Relaxed structures: Ti4AlSiC2

One point defect at a time was put into Ti4AlSiC2: Ti vacancy (site 1 of 2); C interstitial. The perfect cell has 32 atoms. Its lattice was held, and the atoms relaxed.

Ti4AlSiC2 (P-6m2), relaxed in r2SCAN+rVV10 (our DFT code):
{"group": "P-6m2", "cell": {"a": 3.045, "c": 13.235}, "sites": [["Al", "1a", 0, 0, 0], ["C", "2i", "2/3", "1/3", 0.2578], ["Si", "1d", "1/3", "2/3", 0.5], ["Ti", "2g", 0, 0, 0.3469], ["Ti", "2h", "1/3", "2/3", 0.1715]]}

A neutral Ti vacancy (site 1 of 2) in Ti4AlSiC2 (P-6m2), 32-atom cell, relaxed in r2SCAN (our DFT code):
{"group": "P3m1", "cell": {"a": 6.101, "c": 13.256}, "sites": [["Al", "1b", "1/3", "2/3", 0.0013], ["Al", "3d", 0.3385, 0.1693, 0.0001], ["C", "1c", "2/3", "1/3", 0.2612], ["C", "1c", "2/3", "1/3", 0.7411], ["C", "3d", 0.1602, 0.3205, 0.2549], ["C", "3d", 0.1658, 0.3316, 0.7419], ["Si", "1a", 0, 0, 0.4982], ["Si", "3d", 0.028, 0.514, 0.497], ["Ti", "1a", 0, 0, 0.1698], ["Ti", "1a", 0, 0, 0.8286], ["Ti", "1b", "1/3", "2/3", 0.6562], ["Ti", "3d", 0.0072, 0.5036, 0.1774], ["Ti", "3d", 0.3305, 0.1652, 0.347], ["Ti", "3d", 0.3343, 0.1672, 0.6525], ["Ti", "3d", 0.5004, 0.0008, 0.8282]]}

A neutral Ti vacancy (site 1 of 2) in Ti4AlSiC2 (P-6m2), 32-atom cell, relaxed in PBEsol (Quantum ESPRESSO):
{"group": "P3m1", "cell": {"a": 6.056, "c": 13.186}, "sites": [["Al", "1b", "1/3", "2/3", 0.0013], ["Al", "3d", 0.3375, 0.1688, 0.0003], ["C", "1c", "2/3", "1/3", 0.2607], ["C", "1c", "2/3", "1/3", 0.7413], ["C", "3d", 0.1612, 0.3223, 0.2557], ["C", "3d", 0.1659, 0.3317, 0.7419], ["Si", "1a", 0, 0, 0.4981], ["Si", "3d", 0.0252, 0.5126, 0.4966], ["Ti", "1a", 0, 0, 0.1704], ["Ti", "1a", 0, 0, 0.8285], ["Ti", "1b", "1/3", "2/3", 0.656], ["Ti", "3d", 0.0068, 0.5034, 0.1771], ["Ti", "3d", 0.331, 0.1655, 0.3467], ["Ti", "3d", 0.334, 0.167, 0.6527], ["Ti", "3d", 0.5003, 0.0007, 0.8281]]}

A neutral Ti vacancy (site 1 of 2) in Ti4AlSiC2 (P-6m2), 32-atom cell, relaxed in r2SCAN+rVV10 (our DFT code):
{"group": "P3m1", "cell": {"a": 6.09, "c": 13.235}, "sites": [["Al", "1b", "1/3", "2/3", 0.0013], ["Al", "3d", 0.3383, 0.1692, 0.0002], ["C", "1c", "2/3", "1/3", 0.2612], ["C", "1c", "2/3", "1/3", 0.741], ["C", "3d", 0.1605, 0.3209, 0.2551], ["C", "3d", 0.1658, 0.3315, 0.7418], ["Si", "1a", 0, 0, 0.4983], ["Si", "3d", 0.0284, 0.5142, 0.4968], ["Ti", "1a", 0, 0, 0.1698], ["Ti", "1a", 0, 0, 0.8287], ["Ti", "1b", "1/3", "2/3", 0.6561], ["Ti", "3d", 0.0072, 0.5036, 0.1773], ["Ti", "3d", 0.3306, 0.1653, 0.3472], ["Ti", "3d", 0.3343, 0.1672, 0.6523], ["Ti", "3d", 0.5004, 0.0008, 0.8283]]}

A neutral C interstitial in Ti4AlSiC2 (P-6m2), 32-atom cell, relaxed in r2SCAN (our DFT code):
{"group": "P3m1", "cell": {"a": 6.101, "c": 13.256}, "sites": [["Al", "1c", "2/3", "1/3", 0.9996], ["Al", "3d", 0.1711, 0.3422, 0.9991], ["C", "1a", 0, 0, 0.0718], ["C", "1a", 0, 0, 0.27], ["C", "1a", 0, 0, 0.7407], ["C", "3d", 0.0009, 0.5004, 0.7414], ["C", "3d", 0.0026, 0.5013, 0.2594], ["Si", "1b", "1/3", "2/3", 0.5012], ["Si", "3d", 0.3444, 0.1722, 0.5004], ["Ti", "1b", "1/3", "2/3", 0.1735], ["Ti", "1b", "1/3", "2/3", 0.8294], ["Ti", "1c", "2/3", "1/3", 0.3448], ["Ti", "1c", "2/3", "1/3", 0.6538], ["Ti", "3d", 0.167, 0.334, 0.6523], ["Ti", "3d", 0.1674, 0.3348, 0.3503], ["Ti", "3d", 0.3244, 0.1622, 0.1712], ["Ti", "3d", 0.334, 0.167, 0.8263]]}

A neutral C interstitial in Ti4AlSiC2 (P-6m2), 32-atom cell, relaxed in PBEsol (Quantum ESPRESSO):
{"group": "P3m1", "cell": {"a": 6.056, "c": 13.186}, "sites": [["Al", "1c", "2/3", "1/3", 0], ["Al", "3d", 0.1717, 0.3433, 0.9986], ["C", "1a", 0, 0, 0.0724], ["C", "1a", 0, 0, 0.2689], ["C", "1a", 0, 0, 0.741], ["C", "3d", 0.0007, 0.5004, 0.7415], ["C", "3d", 0.0024, 0.5012, 0.2592], ["Si", "1b", "1/3", "2/3", 0.5012], ["Si", "3d", 0.3414, 0.1707, 0.5005], ["Ti", "1b", "1/3", "2/3", 0.1734], ["Ti", "1b", "1/3", "2/3", 0.8293], ["Ti", "1c", "2/3", "1/3", 0.3454], ["Ti", "1c", "2/3", "1/3", 0.6537], ["Ti", "3d", 0.167, 0.3339, 0.6527], ["Ti", "3d", 0.1674, 0.3347, 0.3499], ["Ti", "3d", 0.3254, 0.1627, 0.1712], ["Ti", "3d", 0.3338, 0.1669, 0.8266]]}

A neutral C interstitial in Ti4AlSiC2 (P-6m2), 32-atom cell, relaxed in r2SCAN+rVV10 (our DFT code):
{"group": "P3m1", "cell": {"a": 6.09, "c": 13.235}, "sites": [["Al", "1c", "2/3", "1/3", 0.9997], ["Al", "3d", 0.1716, 0.3431, 0.9991], ["C", "1a", 0, 0, 0.0714], ["C", "1a", 0, 0, 0.2698], ["C", "1a", 0, 0, 0.7409], ["C", "3d", 0.0008, 0.5004, 0.7414], ["C", "3d", 0.0025, 0.5013, 0.2594], ["Si", "1b", "1/3", "2/3", 0.5012], ["Si", "3d", 0.3438, 0.1719, 0.5004], ["Ti", "1b", "1/3", "2/3", 0.1733], ["Ti", "1b", "1/3", "2/3", 0.8295], ["Ti", "1c", "2/3", "1/3", 0.3451], ["Ti", "1c", "2/3", "1/3", 0.6537], ["Ti", "3d", 0.167, 0.3339, 0.6523], ["Ti", "3d", 0.1674, 0.3348, 0.3503], ["Ti", "3d", 0.3247, 0.1624, 0.171], ["Ti", "3d", 0.334, 0.167, 0.8266]]}
